InGa3AlPAs4 (Cm)

This crystal was modelled from Ga4AlPAs4 (Imm2; itself made from GaAs by substitution) by replacing 25% of the Ga by In in an ordered pattern.

How was it computed?
VASP relaxed the cell in r2SCAN, with PBE PAW potentials (Al, P, Ga_d, As, In_d), a 450 eV cutoff, Gaussian smearing of 0.02 eV. That geometry also served for the hybrid r2SCANh (VASP). A copy was also relaxed with PBEsol (VASP).

Computing times, on virtual CPUs of a shared Intel Xeon server
Method | k-points | One run
r2SCAN (VASP) | 6×6×6 | 4 min on 4 CPUs
PBEsol (VASP) | 6×6×6 | 3.4 min on 2 CPUs
LAK (VASP) | 6×6×6 | 10 min on 2 CPUs
r2SCANh (VASP) | 3×3×3 | 4.8 min on 8 CPUs
One run is the wall time to compute the 10-atom cell from scratch, at fixed geometry with those k-points, plus any analysis of its bands, orbitals and charges, which differs between methods.

The formation energy's elemental references include orthorhombic P.

Where are the atoms?
The crystal is monoclinic (Cm). Its primitive cell in fractional coordinates:
a, b, c = 4.034, 5.71, 10.7 Å; α, β, γ = 74.45°, 100.87°, 90°
Al 0.9976 0.9904 0.9951
P 0.4999 0.7564 0.9998
In 0.2003 0.8035 0.4006
Ga 0.5936 0.4092 0.1872
Ga 0.4057 0.5993 0.8114
Ga 0.803 0.2003 0.6061
As 0.9016 0.3539 0.8033
As 0.3078 0.9513 0.6157
As 0.6984 0.5209 0.3969
As 0.0919 0.1647 0.1839

What does the calculation predict?
Property | Method and value
Band gap (eV) | r2SCAN gives 1.00, r2SCANh gives 1.52, PBEsol gives 0.50
Formation energy (eV/atom) | r2SCAN gives −0.476, PBEsol gives −0.319
Volume per atom (Å³) | r2SCAN gives 23.29, PBEsol gives 23.19
Harmonic-mean electron mass (m_e) | r2SCAN gives 0.075, PBEsol gives 0.046

In r2SCAN the gap is nearly direct; the valence edge is mainly As p; the conduction edge is mainly As s and Ga s. The tight-binding model GFN1-xTB has no result, as it failed a test of convergence.

What is known of its stability?
At 0 K, the machine-learned potential PET-OMat-S finds no imaginary vibration in a supercell of 80 atoms. Its r2SCAN energy of mixing from Ga4AlPAs4 and In4AlPAs4 in the Imm2 structure is +10 meV/atom.